Relaxed structures: CrRuFeGe

One point defect at a time was put into CrRuFeGe: Fe-on-Cr antisite; Ru-on-Cr antisite; Ge vacancy. The perfect cell has 32 atoms. Its lattice was held, and the atoms relaxed.

A neutral Fe-on-Cr antisite in CrRuFeGe (R3m), 32-atom cell, spin-polarized, relaxed in PBEsol:
{"group": "R3m", "cell": {"a": 8.207, "c": 20.038}, "sites": [["Cr", "3a", 0, 0, 0.5001], ["Cr", "9b", 0.0004, 0.5002, 0.5002], ["Cr", "9b", 0.0012, 0.5006, 0], ["Fe", "3a", 0, 0, 0.1252], ["Fe", "3a", 0, 0, 0.625], ["Fe", "3a", 0, 0, 0.9996], ["Fe", "9b", 0.0012, 0.5006, 0.125], ["Fe", "9b", 0.0017, 0.5008, 0.6244], ["Ge", "3a", 0, 0, 0.2502], ["Ge", "3a", 0, 0, 0.7497], ["Ge", "9b", 0.0007, 0.5003, 0.2503], ["Ge", "9b", 0.1667, 0.3334, 0.0832], ["Ru", "3a", 0, 0, 0.3751], ["Ru", "3a", 0, 0, 0.8744], ["Ru", "9b", 0.001, 0.5005, 0.3755], ["Ru", "9b", 0.1671, 0.3341, 0.2083]]}

A neutral Fe-on-Cr antisite in CrRuFeGe (R3m), 32-atom cell, spin-polarized, relaxed in r2SCAN (doubtful):
{"group": "R3m", "cell": {"a": 8.265, "c": 20.204}, "sites": [["Cr", "3a", 0, 0, 0.5005], ["Cr", "9b", 0.0009, 0.5004, 0.4998], ["Cr", "9b", 0.0013, 0.5006, 0.9999], ["Fe", "3a", 0, 0, 0.0001], ["Fe", "3a", 0, 0, 0.1262], ["Fe", "3a", 0, 0, 0.6267], ["Fe", "9b", 0.0013, 0.5007, 0.1241], ["Fe", "9b", 0.0028, 0.5014, 0.6237], ["Ge", "3a", 0, 0, 0.2512], ["Ge", "3a", 0, 0, 0.7506], ["Ge", "9b", 0.0007, 0.5003, 0.2499], ["Ge", "9b", 0.1677, 0.3354, 0.0836], ["Ru", "3a", 0, 0, 0.3759], ["Ru", "3a", 0, 0, 0.875], ["Ru", "9b", 0.1674, 0.3347, 0.7086], ["Ru", "9b", 0.1683, 0.3366, 0.2083]]}

A neutral Ru-on-Cr antisite in CrRuFeGe (R3m), 32-atom cell, spin-polarized, relaxed in PBEsol:
{"group": "R3m", "cell": {"a": 8.207, "c": 20.038}, "sites": [["Cr", "3a", 0, 0, 0.5], ["Cr", "9b", 0.0001, 0.5, 0.5005], ["Cr", "9b", 0.0015, 0.5007, 0.0002], ["Fe", "3a", 0, 0, 0.1258], ["Fe", "3a", 0, 0, 0.6251], ["Fe", "9b", 0.001, 0.5005, 0.1252], ["Fe", "9b", 0.1672, 0.3345, 0.9566], ["Ge", "3a", 0, 0, 0.25], ["Ge", "3a", 0, 0, 0.7492], ["Ge", "9b", 0.0016, 0.5008, 0.2505], ["Ge", "9b", 0.167, 0.3339, 0.0835], ["Ru", "3a", 0, 0, 0.3752], ["Ru", "3a", 0, 0, 0.8725], ["Ru", "3a", 0, 0, 0.9985], ["Ru", "9b", 0.0034, 0.5017, 0.3764], ["Ru", "9b", 0.1674, 0.3347, 0.2084]]}

A neutral Ru-on-Cr antisite in CrRuFeGe (R3m), 32-atom cell, spin-polarized, relaxed in r2SCAN (doubtful):
{"group": "R3m", "cell": {"a": 8.265, "c": 20.204}, "sites": [["Cr", "3a", 0, 0, 0.5005], ["Cr", "9b", 0.0013, 0.5006, 0.4998], ["Cr", "9b", 0.0013, 0.5007, 0.9998], ["Fe", "3a", 0, 0, 0.1273], ["Fe", "3a", 0, 0, 0.6269], ["Fe", "9b", 0.0005, 0.5002, 0.6228], ["Fe", "9b", 0.0009, 0.5005, 0.1241], ["Ge", "3a", 0, 0, 0.2517], ["Ge", "3a", 0, 0, 0.7508], ["Ge", "9b", 0.002, 0.501, 0.2497], ["Ge", "9b", 0.1685, 0.3369, 0.0836], ["Ru", "3a", 0, 0, 0.0008], ["Ru", "3a", 0, 0, 0.3765], ["Ru", "3a", 0, 0, 0.8742], ["Ru", "9b", 0.002, 0.501, 0.3758], ["Ru", "9b", 0.1686, 0.3371, 0.2081]]}

A neutral Ge vacancy in CrRuFeGe (R3m), 32-atom cell, spin-polarized, relaxed in PBEsol:
{"group": "R3m", "cell": {"a": 8.207, "c": 20.038}, "sites": [["Cr", "3a", 0, 0, 0.0002], ["Cr", "3a", 0, 0, 0.5001], ["Cr", "9b", 0.0088, 0.5044, 0.9981], ["Cr", "9b", 0.1712, 0.3424, 0.8352], ["Fe", "3a", 0, 0, 0.1263], ["Fe", "3a", 0, 0, 0.6254], ["Fe", "9b", 0.1676, 0.3353, 0.458], ["Fe", "9b", 0.168, 0.336, 0.9582], ["Ge", "3a", 0, 0, 0.75], ["Ge", "9b", 0.0008, 0.5004, 0.2497], ["Ge", "9b", 0.1671, 0.3342, 0.0836], ["Ru", "3a", 0, 0, 0.3711], ["Ru", "3a", 0, 0, 0.8743], ["Ru", "9b", 0.0023, 0.5011, 0.3753], ["Ru", "9b", 0.0098, 0.5049, 0.8761]]}

A neutral Ge vacancy in CrRuFeGe (R3m), 32-atom cell, spin-polarized, relaxed in r2SCAN (doubtful):
{"group": "R3m", "cell": {"a": 8.265, "c": 20.204}, "sites": [["Cr", "3a", 0, 0, 0.4998], ["Cr", "3a", 0, 0, 0.999], ["Cr", "9b", 0.001, 0.5005, 0.9988], ["Cr", "9b", 0.1688, 0.3376, 0.8336], ["Fe", "3a", 0, 0, 0.1243], ["Fe", "3a", 0, 0, 0.6228], ["Fe", "9b", 0.167, 0.3341, 0.4597], ["Fe", "9b", 0.1722, 0.3444, 0.9598], ["Ge", "3a", 0, 0, 0.7495], ["Ge", "9b", 0.0023, 0.5011, 0.2491], ["Ge", "9b", 0.1676, 0.3353, 0.0842], ["Ru", "3a", 0, 0, 0.3726], ["Ru", "3a", 0, 0, 0.8746], ["Ru", "9b", 0.0028, 0.5014, 0.3748], ["Ru", "9b", 0.0131, 0.5066, 0.8758]]}
